AuSnSb2 (I-42d)

The starting structure is a calculated one from the Alexandria database (agm002894331).

How was it computed?
Our DFT code relaxed the cell in r2SCAN, with our DFT code's soft PAW datasets, plane waves to 500 eV, Gaussian smearing of 0.1 eV. A copy was also relaxed with PBEsol (our DFT code) and the machine-learned potential PET-MAD-S 1.6.

Computing times, on virtual CPUs of a shared Intel Xeon server
Method | k-points | One run
r2SCAN (our DFT code) | 9×9×9 | 2.9 min on 2 CPUs
r2SCAN (VASP) | 9×9×9 | not given
PBEsol (our DFT code) | 9×9×9 | 3.3 min on 1 CPU
TASK (VASP) | 9×9×9 | not given
r2SCAN+D3(BJ) (VASP) | 9×9×9 | not given
HSE06 (our DFT code) | 9×9×9 | 2.1 min on 16 CPUs
HISS (our DFT code) | 9×9×9 | 2.4 min on 16 CPUs
PET-MAD-S 1.6 | n/a | under 1 s on 1 CPU
One run is the wall time to compute the 8-atom cell from scratch, at fixed geometry with those k-points, plus any analysis of its bands, orbitals and charges, which differs between methods.

The density of states is a broadened average over interpolated bands, and can be 20% or more from the value at the Fermi level itself.

Where are the atoms?
data_AuSnSb2
_symmetry_space_group_name_H-M 'I-42d'
_symmetry_Int_Tables_number 122
_cell_length_a 6.41
_cell_length_b 6.41
_cell_length_c 12.634
_cell_angle_alpha 90
_cell_angle_beta 90
_cell_angle_gamma 90
loop_
_atom_site_label
_atom_site_fract_x
_atom_site_fract_y
_atom_site_fract_z
Sn1 0 0 0.5
Sb1 0.2244 0.25 0.125
Au1 0 0 0

What does the calculation predict?
Property | r2SCAN | PBEsol | PET-MAD-S 1.6
Formation energy (eV/atom) | 0.008 | 0.046 | 0.024
Volume per atom (Å³) | 32.44 | 31.93 | 32.41
Bulk modulus (GPa) | n/a | n/a | 53
Density of states at E_F (states/eV per atom) | 0.49 | 0.49 | n/a
Highest phonon at Γ (cm⁻¹) | n/a | 169 | 173

It has no band gap in r2SCAN. It has none in HSE06 or HISS either.

What is known of its stability?
At 0 K, PBEsol finds no imaginary vibration at the zone centre.